Relaxed structures: Ag5SnPbO6

A uniaxial stress strained Ag5SnPbO6 along [11-20]. Positive strain is tensile. The atoms and the rest of the lattice relaxed, so that the only stress is the imposed one.

Ag5SnPbO6 (P312), -0.75% uniaxial strain along [11-20], relaxed in r2SCAN:
{"group": "C2", "cell": {"a": 5.814, "b": 10.165, "c": 6.449, "beta": 90.06}, "sites": [["Ag", "2a", 0, 0.5025, 0], ["Ag", "4c", 0.0022, 0.9998, 0.7781], ["Ag", "4c", 0.2468, 0.7488, 0.0002], ["O", "4c", 0.117, 0.5099, 0.685], ["O", "4c", 0.1768, 0.8031, 0.6853], ["O", "4c", 0.2054, 0.187, 0.6848], ["Pb", "2b", 0, 0.334, 0.5], ["Sn", "2b", 0, 0.6663, 0.5]]}

Ag5SnPbO6 (P312), -0.75% uniaxial strain along [11-20], relaxed in PBE:
{"group": "C2", "cell": {"a": 5.915, "b": 10.356, "c": 6.479, "beta": 90.07}, "sites": [["Ag", "2a", 0, 0.5031, 0], ["Ag", "4c", 0.0025, 0.9998, 0.7745], ["Ag", "4c", 0.2461, 0.7485, 0.0003], ["O", "4c", 0.1185, 0.5104, 0.6865], ["O", "4c", 0.1754, 0.8036, 0.6868], ["O", "4c", 0.2053, 0.186, 0.6862], ["Pb", "2b", 0, 0.3341, 0.5], ["Sn", "2b", 0, 0.6663, 0.5]]}

Ag5SnPbO6 (P312), -1.5% uniaxial strain along [11-20], relaxed in r2SCAN:
{"group": "C2", "cell": {"a": 5.77, "b": 10.196, "c": 6.462, "beta": 90.1}, "sites": [["Ag", "2a", 0, 0.5026, 0], ["Ag", "4c", 0.0046, 0.9996, 0.7792], ["Ag", "4c", 0.2472, 0.7487, 0.0005], ["O", "4c", 0.117, 0.51, 0.6849], ["O", "4c", 0.177, 0.8026, 0.6855], ["O", "4c", 0.2043, 0.1875, 0.6845], ["Pb", "2b", 0, 0.3348, 0.5], ["Sn", "2b", 0, 0.666, 0.5]]}

Ag5SnPbO6 (P312), -1.5% uniaxial strain along [11-20], relaxed in PBE:
{"group": "C2", "cell": {"a": 5.87, "b": 10.388, "c": 6.49, "beta": 90.14}, "sites": [["Ag", "2a", 0, 0.5033, 0], ["Ag", "4c", 0.0049, 0.9996, 0.7757], ["Ag", "4c", 0.2465, 0.7484, 0.0005], ["O", "4c", 0.1186, 0.5105, 0.6866], ["O", "4c", 0.1756, 0.8031, 0.6871], ["O", "4c", 0.2043, 0.1864, 0.686], ["Pb", "2b", 0, 0.3348, 0.5], ["Sn", "2b", 0, 0.6659, 0.5]]}

Ag5SnPbO6 (P312), -2.25% uniaxial strain along [11-20], relaxed in r2SCAN:
{"group": "C2", "cell": {"a": 5.726, "b": 10.224, "c": 6.475, "beta": 90.13}, "sites": [["Ag", "2a", 0, 0.5026, 0], ["Ag", "4c", 0.0069, 0.9994, 0.7808], ["Ag", "4c", 0.2476, 0.7487, 0.0007], ["O", "4c", 0.117, 0.5099, 0.6848], ["O", "4c", 0.177, 0.8022, 0.6857], ["O", "4c", 0.2031, 0.1879, 0.6843], ["Pb", "2b", 0, 0.3355, 0.5], ["Sn", "2b", 0, 0.6656, 0.5]]}

Ag5SnPbO6 (P312), -2.25% uniaxial strain along [11-20], relaxed in PBE:
{"group": "C2", "cell": {"a": 5.826, "b": 10.421, "c": 6.502, "beta": 90.19}, "sites": [["Ag", "2a", 0, 0.5034, 0], ["Ag", "4c", 0.0072, 0.9994, 0.7768], ["Ag", "4c", 0.2469, 0.7484, 0.0008], ["O", "4c", 0.1186, 0.5105, 0.6866], ["O", "4c", 0.1756, 0.8027, 0.6874], ["O", "4c", 0.2032, 0.1868, 0.6858], ["Pb", "2b", 0, 0.3355, 0.5], ["Sn", "2b", 0, 0.6656, 0.5]]}

Ag5SnPbO6 (P312), -2.25% uniaxial strain along [11-20], other dimensions held, relaxed in r2SCAN:
{"group": "C2", "cell": {"a": 5.726, "b": 10.146, "c": 6.427, "beta": 90.0}, "sites": [["Ag", "2a", 0, 0.4977, 0], ["Ag", "4c", 0.0051, 0.0005, 0.2188], ["Ag", "4c", 0.2477, 0.2511, 0.9995], ["O", "4c", 0.1181, 0.4902, 0.3154], ["O", "4c", 0.1763, 0.1969, 0.3145], ["O", "4c", 0.2027, 0.8129, 0.3156], ["Pb", "2b", 0, 0.665, 0.5], ["Sn", "2b", 0, 0.3341, 0.5]]}

Ag5SnPbO6 (P312), -2.25% uniaxial strain along [11-20], other dimensions held, relaxed in PBE:
{"group": "C2", "cell": {"a": 5.826, "b": 10.322, "c": 6.468, "beta": 90.0}, "sites": [["Ag", "2a", 0, 0.4971, 0], ["Ag", "4c", 0.0049, 0.0004, 0.2221], ["Ag", "4c", 0.247, 0.2514, 0.9995], ["O", "4c", 0.1192, 0.4898, 0.3138], ["O", "4c", 0.1751, 0.1965, 0.3128], ["O", "4c", 0.2029, 0.8137, 0.314], ["Pb", "2b", 0, 0.665, 0.5], ["Sn", "2b", 0, 0.3341, 0.5]]}
